Crystal record: Ba6MgAu (I4/mmm)

This crystal was derived from Ba6MgAg (I4/mmm) by replacing Ag by Au.

How was it computed?
Our DFT code relaxed the cell in r2SCAN, with our DFT code's soft PAW datasets, plane waves to 500 eV, Gaussian smearing of 0.1 eV. A copy was also relaxed with the hybrid HSE06 (our DFT code), PBEsol (our DFT code) and the machine-learned potential PET-OMat-S.

Computing times, on virtual CPUs of a shared AMD EPYC server
Method | k-points | One run
r2SCAN (our DFT code) | 6×6×6 | 1.9 min on 1 CPU
PBEsol (our DFT code) | 6×6×6 | 42 s on 1 CPU
MS-B86bl (VASP) | 6×6×6 | not given
r2SCAN+SOC (our DFT code) | 6×6×6 | 86 s on 2 CPUs
HSE06 (our DFT code) | 5×5×5 | 48 s on 8 CPUs
PET-OMat-S | n/a | under 1 s on 1 CPU
One run is the wall time to compute the 8-atom cell from scratch, at fixed geometry with those k-points, plus any analysis of its bands, orbitals and charges, which differs between methods.

HSE06 tends to make a metal's bands too wide and its moments too large, so a GGA is often nearer to measurement. The density of states is a broadened average over interpolated bands, and can be 20% or more from the value at the Fermi level itself.

Where are the atoms?
{"space_group": "I4/mmm (No. 139)", "abc_angstrom": [5.99, 5.99, 22.453], "angles": [90, 90, 90], "sites": [["Mg", "2a", 0, 0, 0], ["Au", "2b", 0, 0, 0.5], ["Ba", "4e", 0, 0, 0.2447], ["Ba", "8g", 0, 0.5, 0.0871]]}

What does the calculation predict?
Property | r2SCAN | HSE06 | PBEsol | PET-OMat-S
Formation energy (eV/atom) | −0.166 | −0.147 | −0.151 | −0.160
Volume per atom (Å³) | 50.35 | 51.60 | 45.71 | 50.25
Bulk modulus (GPa) | 12 | 12 | 14 | 11
Density of states at E_F (states/eV per atom) | 1.13 | 1.12 | 1.23 | n/a
Shear modulus (GPa) | 7 | 8 | 9 | 7
Debye temperature from elasticity (K) | 118 | 122 | 125 | 117
Highest phonon at Γ (cm⁻¹) | n/a | 165 | 179 | 166

It has no band gap in r2SCAN, and the states at the Fermi level are mainly Ba d and Ba s. It has none in HSE06 either.

What is known of its stability?
At 0 K, PBEsol finds no imaginary vibration at the zone centre.